Computed properties of Ba2PtSi (Amm2)

Ba2PtSi was built from Sr2PtSi (Amm2) by replacing Sr by Ba.

Structure relaxed by r2SCAN in our DFT code. Relaxed separately: the hybrid HSE06 (our DFT code).

Computing times, on virtual CPUs of a shared AMD EPYC server
Method | k-points | One run
r2SCAN (our DFT code) | 8×8×8 | 96 s on 1 CPU
SCAN+rVV10 (VASP) | 8×8×8 | not given
r2SCAN+SOC (our DFT code) | 8×8×8 | 96 s on 2 CPUs
HSE06 (our DFT code) | 7×7×7 | 81 s on 4 CPUs
One run is the wall time to compute the 4-atom cell from scratch, at fixed geometry with those k-points, plus any analysis of its bands, orbitals and charges, which differs between methods.

The plasma energy is the unscreened one, from the bands' slopes on the Fermi surface, which was sampled on a fine grid of its own, and not on the k-mesh. It is not the plasmon's energy, which is shifted by transitions between bands. Among metals that have been measured, Drude fits to optical data mostly come within 10% of such values for simple and noble metals. They are up to about 40% lower for transition metals and their compounds, and lower still for strongly correlated ones. The mean over directions is a root mean square. Spin-orbit coupling can matter with Pt: in tests on metals with 5d elements, it lowered the plasma energy by 5% typically and 17% at most. The product ρλ of resistivity and mean free path follows from the Fermi surface alone, which was sampled on a fine grid of its own, and not on the k-mesh. It assumes one mean free path λ for all electrons, and gives neither ρ nor λ by itself. The smaller it is, the less resistivity a thin film's or wire's surfaces add. As a guide to real films it is rough: among metals that have been measured, fits to resistivity against thickness match it for some, and are larger for most, at times tenfold. The mean over directions is a harmonic one. Spin-orbit coupling can matter with Pt: in tests on W and Pt, it raised ρλ by 10 to 25%. HSE06 tends to make a metal's bands too wide and its moments too large, so a GGA is often nearer to measurement.

Orthorhombic, Amm2 (No. 38), with a = 4.504 Å, b = 5.127 Å, c = 10.873 Å
Si 2b (1/2, 0, 0.3883)
Ba 2a (0, 0, 0.0042), 2b (1/2, 0, 0.7039)
Pt 2a (0, 0, 0.3118)

At 0 K, PBEsol in our DFT code finds an imaginary vibration in a supercell of 108 atoms, which may only come from too few k-points.

Property | r2SCAN | HSE06
Formation energy (eV/atom) | −0.758 | −0.721
Volume per atom (Å³) | 31.39 | 31.49
Drude plasma energy (mean over directions), in eV | 2.30 | n/a
Resistivity times mean free path, ρλ (mean over directions), in 10⁻¹⁶ Ω m² | 36.0 | n/a

It has no band gap in r2SCAN. It has none in HSE06 either.